Relaxed structures: Ga2S3

Films of Ga2S3 with (010) faces were cut to different thicknesses. Each has the bulk's composition, and bare surfaces. The in-plane lattice was held at the bulk's, and all atoms relaxed.

Ga2S3 (Cc), relaxed in PBEsol (GPAW):
{"group": "Cc", "cell": {"a": 11.149, "b": 6.415, "c": 7.035, "beta": 121.0}, "sites": [["Ga", "4a", 0.2974, 0.4325, 0.8808], ["Ga", "4a", 0.4565, 0.0962, 0.3722], ["S", "4a", 0.0056, 0.0847, 0.0174], ["S", "4a", 0.1591, 0.3999, 0.494], ["S", "4a", 0.3205, 0.0818, 0.9866]]}

The (010) surface of Ga2S3 (Cc), 6.4 Å film, relaxed in PBEsol (GPAW):
20
Lattice="9.6436 0.0002 0 -0.9423 6.9716 0 0 0 17.4927" pbc="T T F"
S 5.037 6.348 6.228
S 0.758 4.651 6.335
S 7.492 2.754 6.378
Ga 6.155 4.622 7.244
Ga -0.451 6.118 7.439
Ga 6.111 1.249 7.51
Ga -0.149 2.929 7.509
S 1.482 1.205 7.581
S 4.468 2.984 7.668
S 2.678 5.654 8.703
S 7.5 5.654 8.79
S -0.354 2.984 9.824
S 6.304 1.205 9.912
Ga 1.29 1.249 9.983
Ga 4.673 2.929 9.984
Ga 4.371 6.118 10.054
Ga 1.333 4.622 10.248
S 2.67 2.754 11.115
S 5.58 4.651 11.157
S 0.215 6.348 11.265

The (010) surface of Ga2S3 (Cc), 9.6 Å film, relaxed in PBEsol (GPAW):
30
Lattice="9.6436 0.0002 0 -0.9423 6.9716 0 0 0 20.7003" pbc="T T F"
S 5.281 6.155 5.619
S 0.85 4.654 6.299
S 7.55 2.586 6.462
Ga 6.051 4.455 6.952
Ga 6.786 0.55 7.318
Ga -0.367 6.146 7.318
Ga -0.085 3.023 7.6
S 1.493 1.237 7.678
S 4.143 3.605 7.785
S 7.296 5.923 8.342
S 6.18 1.077 9.598
S 2.369 5.937 9.612
S 9.055 3.587 9.717
Ga 4.743 2.881 9.79
Ga 1.787 0.723 10.003
Ga 1.316 4.209 10.697
Ga 4.272 6.367 10.91
S 9.526 0.101 10.983
S 2.841 2.451 11.088
S 5.709 4.563 11.102
S 7.767 2.437 12.358
S 4.615 0.119 12.915
S 1.022 4.723 13.023
Ga -0.556 6.509 13.101
Ga 0.105 2.66 13.382
Ga 6.315 4.036 13.382
Ga 6.522 0.969 13.749
S 7.079 6.072 14.239
S 1.322 1.168 14.401
S 5.752 2.669 15.082

The (010) surface of Ga2S3 (Cc), 12.8 Å film, relaxed in PBEsol (GPAW):
40
Lattice="9.6436 0.0002 0 -0.9423 6.9716 0 0 0 23.9079" pbc="T T F"
S 4.563 6.226 6.233
S 7.615 2.704 6.431
S 1.041 4.583 6.463
Ga 6.028 4.604 6.988
Ga -0.28 6.101 7.298
Ga 6.261 1.05 7.396
S 4.512 2.911 7.566
S 1.576 1.205 7.659
Ga -0.054 2.975 7.661
S 7.314 6.145 8.085
S 2.474 5.84 9.715
S 6.393 1.143 9.793
Ga 4.833 2.837 9.828
S 9.083 3.488 9.801
Ga 1.876 0.659 9.937
Ga 1.342 4.093 10.774
S 5.898 4.638 10.847
S 9.6 0.075 10.915
Ga 4.383 6.403 10.935
S 2.936 2.373 11.064
S 7.758 2.373 12.844
S 4.778 0.075 12.993
Ga -0.439 6.403 12.972
Ga 6.164 4.094 13.134
S 1.076 4.638 13.061
Ga 6.697 0.659 13.971
S 1.571 1.143 14.115
Ga 0.012 2.837 14.08
S 4.261 3.488 14.107
S 7.295 5.84 14.193
S 2.492 6.145 15.823
S 6.398 1.205 16.249
Ga 4.767 2.975 16.247
S -0.31 2.911 16.341
Ga 1.44 1.05 16.512
Ga 4.542 6.101 16.61
Ga 1.206 4.604 16.92
S 5.862 4.583 17.445
S 2.793 2.703 17.476
S -0.259 6.226 17.675
